Computed properties of Hf2TaCN (R3m)

Hf2TaCN was derived from Hf2ZrCN (R3m; itself made from Hf3N2 by substitution) by replacing Zr by Ta.

Structure relaxed by r2SCAN in our DFT code. Relaxed separately: PBEsol (our DFT code).

Computing times, on virtual CPUs of a shared Intel Xeon server
Method | k-points | One run
r2SCAN (our DFT code) | 13×13×13 | 3.5 min on 1 CPU
PBEsol (our DFT code) | 13×13×13 | 2.1 min on 1 CPU
SCAN+rVV10 (VASP) | 13×13×13 | not given
SCAN (VASP) | 13×13×13 | not given
HSE06 (our DFT code) | 11×11×11 | 76 s on 12 CPUs
HISS (our DFT code) | 11×11×11 | 81 s on 12 CPUs
One run is the wall time to compute the 5-atom cell from scratch, at fixed geometry with those k-points, plus any analysis of its bands, orbitals and charges, which differs between methods.

The formation energy's elemental references include diamond-cubic C. The plasma energy is the unscreened one, from the bands' slopes on the Fermi surface, which was sampled on a fine grid of its own, and not on the k-mesh. It is not the plasmon's energy, which is shifted by transitions between bands. Among metals that have been measured, Drude fits to optical data mostly come within 10% of such values for simple and noble metals. They are up to about 40% lower for transition metals and their compounds, and lower still for strongly correlated ones. The mean over directions is a root mean square. Spin-orbit coupling can matter with Hf and Ta: in tests on metals with 5d elements, it lowered the plasma energy by 5% typically and 17% at most. The resistivity is only the part that phonons cause in a perfect, ordered crystal, by the Boltzmann equation with harmonic phonons and no thermal expansion. In tests, half of 74 compounds measured 1.1 to 2 times r2SCAN's value, or 1.2 to 2.1 times PBEsol's, in part from their defects. A quarter measured more, carbides often several times as much, and a few about a third less than was computed. Spin-orbit coupling is left out, and can matter with Hf or Ta: in tests with Ta, W, Re, Ir and Pt, leaving it out put the resistivity 4 to 36% low. The mean over directions is the inverse of the mean conductivity, and is near a polycrystal's value.

The crystal is trigonal (R3m). Its primitive cell in JSON:
{"lattice_angstrom": [[-3.1954, 0.0, 0.0], [1.5977, -2.7673, 0.0], [1.5977, 0.9224, 7.6883]], "species": ["C", "N", "Ta", "Hf", "Hf"], "fractional": [[0.7807, 0.3903, 0.171], [0.2154, 0.6077, 0.8231], [0.4423, 0.2211, 0.6634], [0.5622, 0.7811, 0.3433], [0.9994, 0.9997, 0.9991]]}

Property | r2SCAN | PBEsol
Formation energy (eV/atom) | −1.153 | −1.093
Volume per atom (Å³) | 13.60 | 13.37
Resistivity from phonons at 300 K (mean over directions), in μΩ cm | 25.4 | 31.4
Drude plasma energy (mean over directions), in eV | 3.41 | 3.02

It has no band gap in r2SCAN, and the states at the Fermi level are mainly Hf d and Ta d. It has none in HSE06 or HISS either.

At 0 K, r2SCAN finds no imaginary vibration in a supercell of 625 atoms.